Relaxed structures: Ca2AlO4

One point defect at a time was put into Ca2AlO4: O vacancy (next to 2 Al); Al vacancy; Ca interstitial. The perfect cell has 35 atoms. Its lattice was held, and the atoms relaxed.

A neutral O vacancy (next to 2 Al) in Ca2AlO4 (I4/mmm), 35-atom cell, relaxed in r2SCAN:
{"group": "C2/m", "cell": {"a": 11.656, "b": 11.792, "c": 8.242, "beta": 135.0}, "sites": [["Al", "2c", 0, 0, 0.5], ["Al", "4i", 0.1076, 0.5, 0.8924], ["Al", "4i", 0.1993, 0, 0.3047], ["Ca", "4h", 0, 0.3565, 0.5], ["Ca", "8j", 0.0951, 0.1446, 0.9014], ["Ca", "8j", 0.2112, 0.3521, 0.3134], ["O", "2a", 0, 0, 0], ["O", "4h", 0, 0.1649, 0.5], ["O", "4i", 0.0862, 0, 0.3838], ["O", "4i", 0.1039, 0.5, 0.3769], ["O", "4i", 0.1933, 0.5, 0.7827], ["O", "4i", 0.2148, 0, 0.8025], ["O", "8j", 0.0917, 0.3427, 0.9097], ["O", "8j", 0.2023, 0.1623, 0.3067]]}

A neutral O vacancy (next to 2 Al) in Ca2AlO4 (I4/mmm), 35-atom cell, relaxed in PBEsol:
{"group": "C2/m", "cell": {"a": 11.643, "b": 11.728, "c": 8.233, "beta": 135.0}, "sites": [["Al", "2c", 0, 0, 0.5], ["Al", "4i", 0.107, 0.5, 0.8934], ["Al", "4i", 0.1996, 0, 0.3049], ["Ca", "4h", 0, 0.3566, 0.5], ["Ca", "8j", 0.0949, 0.1448, 0.9014], ["Ca", "8j", 0.2113, 0.352, 0.3136], ["O", "2a", 0, 0, 0], ["O", "4h", 0, 0.1658, 0.5], ["O", "4i", 0.0853, 0, 0.3822], ["O", "4i", 0.1046, 0.5, 0.3775], ["O", "4i", 0.1931, 0.5, 0.7832], ["O", "4i", 0.2147, 0, 0.8011], ["O", "8j", 0.0912, 0.3418, 0.9104], ["O", "8j", 0.2026, 0.163, 0.3067]]}

A neutral Al vacancy in Ca2AlO4 (I4/mmm), 35-atom cell, relaxed in r2SCAN:
{"group": "I4/m", "cell": {"a": 8.242, "c": 11.792}, "sites": [["Al", "8h", 0.0851, 0.2938, 0.5], ["Ca", "4e", 0, 0, 0.3573], ["Ca", "16i", 0.1143, 0.2804, 0.1475], ["O", "4c", 0, 0.5, 0], ["O", "4e", 0, 0, 0.1727], ["O", "8h", 0.0549, 0.7441, 0], ["O", "8h", 0.1118, 0.7978, 0.5], ["O", "16i", 0.0906, 0.2888, 0.337]]}

A neutral Al vacancy in Ca2AlO4 (I4/mmm), 35-atom cell, relaxed in PBEsol:
{"group": "I4/m", "cell": {"a": 8.233, "c": 11.728}, "sites": [["Al", "8h", 0.0941, 0.2993, 0.5], ["Ca", "4e", 0, 0, 0.3634], ["Ca", "16i", 0.1003, 0.2787, 0.1429], ["O", "4c", 0, 0.5, 0], ["O", "4e", 0, 0, 0.1799], ["O", "8h", 0.0832, 0.7869, 0], ["O", "8h", 0.1048, 0.7978, 0.5], ["O", "16i", 0.1036, 0.2966, 0.3368]]}

A neutral Ca interstitial in Ca2AlO4 (I4/mmm), 35-atom cell, relaxed in r2SCAN:
{"group": "I-4", "cell": {"a": 8.242, "c": 11.792}, "sites": [["Al", "2a", 0, 0, 0], ["Al", "8g", 0.0935, 0.3041, 0.5149], ["Ca", "2d", 0, 0.5, 0.75], ["Ca", "4e", 0, 0, 0.3574], ["Ca", "8g", 0.1075, 0.3116, 0.1459], ["Ca", "8g", 0.1342, 0.25, 0.8661], ["O", "4e", 0, 0, 0.1621], ["O", "4f", 0, 0.5, 0.5441], ["O", "8g", 0.0858, 0.7923, 0.9912], ["O", "8g", 0.0908, 0.3233, 0.3448], ["O", "8g", 0.1055, 0.7997, 0.5053], ["O", "8g", 0.1097, 0.2713, 0.6767]]}

A neutral Ca interstitial in Ca2AlO4 (I4/mmm), 35-atom cell, relaxed in PBEsol:
{"group": "I-4", "cell": {"a": 8.233, "c": 11.728}, "sites": [["Al", "2a", 0, 0, 0], ["Al", "8g", 0.0933, 0.3043, 0.5153], ["Ca", "2d", 0, 0.5, 0.75], ["Ca", "4e", 0, 0, 0.3575], ["Ca", "8g", 0.1081, 0.3124, 0.1463], ["Ca", "8g", 0.135, 0.2488, 0.8664], ["O", "4e", 0, 0, 0.1629], ["O", "4f", 0, 0.5, 0.5464], ["O", "8g", 0.0848, 0.7918, 0.9909], ["O", "8g", 0.0906, 0.3247, 0.3445], ["O", "8g", 0.1058, 0.7997, 0.5056], ["O", "8g", 0.1104, 0.2701, 0.6777]]}
